Crystal record: LaAuAg (I4mm)

LaAuAg was modelled from ScAuAg (I4mm) by replacing Sc by Hf, then replacing Hf by La.

The geometry is from PBEsol (our DFT code, 420 eV cutoff) under symmetry constraints. Single-point runs followed with the hybrid HSE06 (our DFT code). Values from the machine-learned potential MACE-MPA-0 and r2SCAN (VASP) follow a separate relaxation.

Computing times, on virtual CPUs of a shared AMD EPYC server
Method | k-points | One run
PBEsol (our DFT code) | 12×12×12 | 44 s on 1 CPU
OFR2 (VASP) | 12×12×12 | not given
r2SCAN (VASP) | 12×12×12 | not given
HISS (our DFT code) | 10×10×10 | 3.1 min on 6 CPUs
HSE06 (our DFT code) | 10×10×10 | 2.2 min on 6 CPUs
RPA@r2SCAN (VASP) | n/a | not given
MACE-MPA-0 | n/a | under 1 s on 1 CPU
One run is the wall time to compute the 3-atom cell from scratch, at fixed geometry with those k-points, plus any analysis of its bands, orbitals and charges, which differs between methods. The RPA's time for a cell covers about twenty starts of its program, on the primitive cell and several k-meshes, which count as one run.

A machine-learned potential finds that this structure, once disturbed, distorts and gains at least 57 meV per atom. The Fermi velocity is from interpolated bands, which at times puts it 10 to 20% too low. HSE06 tends to make a metal's bands too wide and its moments too large, so a GGA is often nearer to measurement. The density of states is a broadened average over interpolated bands, and can be 20% or more from the value at the Fermi level itself.

The crystal is tetragonal (I4mm). Its primitive cell in extended XYZ format, in Å:
3
Lattice="0 -3.8129 0 -3.8129 0 0 1.9064 -1.9064 -4.7319" pbc="T T T"
La 0 -3.813 -0.002
Ag -1.906 -1.906 -1.711
Au 0 -3.813 -3.149

Property | Method and value
Formation energy (eV/atom) | PBEsol gives −0.486, MACE-MPA-0 gives −0.538, r2SCAN gives −0.566
Volume per atom (Å³) | PBEsol gives 22.93, MACE-MPA-0 gives 24.45, r2SCAN gives 23.98
Bulk modulus (GPa) | MACE-MPA-0 gives 62
Density of states at E_F (states/eV per atom) | PBEsol gives 0.52, HSE06 gives 0.39, r2SCAN gives 0.50
Mean Fermi velocity (10⁵ m/s) | PBEsol gives 5.9, HSE06 gives 7.2, r2SCAN gives 6.2

It has no band gap in PBEsol. It has none in HISS or HSE06 either.

At 0 K, MACE-MPA-0 finds no imaginary vibration in a supercell of 24 atoms. The RPA's numerical error is about 5 meV per atom in a crystal with a clear gap and 15 in one without, or at times three times that, so it doesn't resolve smaller differences. In RPA@r2SCAN (VASP), at the PBEsol geometry and so with some strain energy, this crystal's formation energy from the elements is −0.464 eV/atom.